Relaxed structures: ScCuTi2O6

In ScCuTi2O6, every Cu atom was replaced by Ag or Au. Each began in the structure of ScCuTi2O6, and the atoms and the lattice relaxed within its symmetry.

ScCuTi2O6 (I-42m), unstable to distortion according to a learned potential, relaxed in PBE (Quantum ESPRESSO):
{"group": "I-42m", "cell": {"a": 5.277, "c": 7.69}, "sites": [["Cu", "2b", 0, 0, 0.5], ["O", "4c", 0, 0.5, 0], ["O", "8i", 0.1689, 0.1689, 0.7728], ["Sc", "2a", 0, 0, 0], ["Ti", "4d", 0, 0.5, 0.25]]}

ScCuTi2O6 (I-42m), unstable to distortion according to a learned potential, relaxed in optB88-vdW (SIESTA):
{"group": "I-42m", "cell": {"a": 5.262, "c": 7.708}, "sites": [["Cu", "2b", 0, 0, 0.5], ["O", "4c", 0, 0.5, 0], ["O", "8i", 0.1687, 0.1687, 0.7725], ["Sc", "2a", 0, 0, 0], ["Ti", "4d", 0, 0.5, 0.25]]}

ScAgTi2O6 (I-42m), unstable to distortion according to a learned potential, relaxed in r2SCAN (VASP):
{"group": "I-42m", "cell": {"a": 5.269, "c": 7.796}, "sites": [["Ag", "2b", 0, 0, 0.5], ["O", "4c", 0, 0.5, 0], ["O", "8i", 0.1752, 0.1752, 0.7819], ["Sc", "2a", 0, 0, 0], ["Ti", "4d", 0, 0.5, 0.25]]}

ScAgTi2O6 (I-42m), unstable to distortion according to a learned potential, relaxed in PBE (Quantum ESPRESSO):
{"group": "I-42m", "cell": {"a": 5.306, "c": 7.838}, "sites": [["Ag", "2b", 0, 0, 0.5], ["O", "4c", 0, 0.5, 0], ["O", "8i", 0.1749, 0.1749, 0.7837], ["Sc", "2a", 0, 0, 0], ["Ti", "4d", 0, 0.5, 0.25]]}

ScAgTi2O6 (I-42m), unstable to distortion according to a learned potential, relaxed in optB88-vdW (SIESTA):
{"group": "I-42m", "cell": {"a": 5.289, "c": 7.854}, "sites": [["Ag", "2b", 0, 0, 0.5], ["O", "4c", 0, 0.5, 0], ["O", "8i", 0.1746, 0.1746, 0.7833], ["Sc", "2a", 0, 0, 0], ["Ti", "4d", 0, 0.5, 0.25]]}

ScAuTi2O6 (I-42m), unstable to distortion according to a learned potential, relaxed in PBE (Quantum ESPRESSO):
{"group": "I-42m", "cell": {"a": 5.32, "c": 7.859}, "sites": [["Au", "2b", 0, 0, 0.5], ["O", "4c", 0, 0.5, 0], ["O", "8i", 0.1738, 0.1738, 0.7839], ["Sc", "2a", 0, 0, 0], ["Ti", "4d", 0, 0.5, 0.25]]}

ScAuTi2O6 (I-42m), unstable to distortion according to a learned potential, relaxed in optB88-vdW (SIESTA):
{"group": "I-42m", "cell": {"a": 5.299, "c": 7.894}, "sites": [["Au", "2b", 0, 0, 0.5], ["O", "4c", 0, 0.5, 0], ["O", "8i", 0.174, 0.174, 0.7844], ["Sc", "2a", 0, 0, 0], ["Ti", "4d", 0, 0.5, 0.25]]}
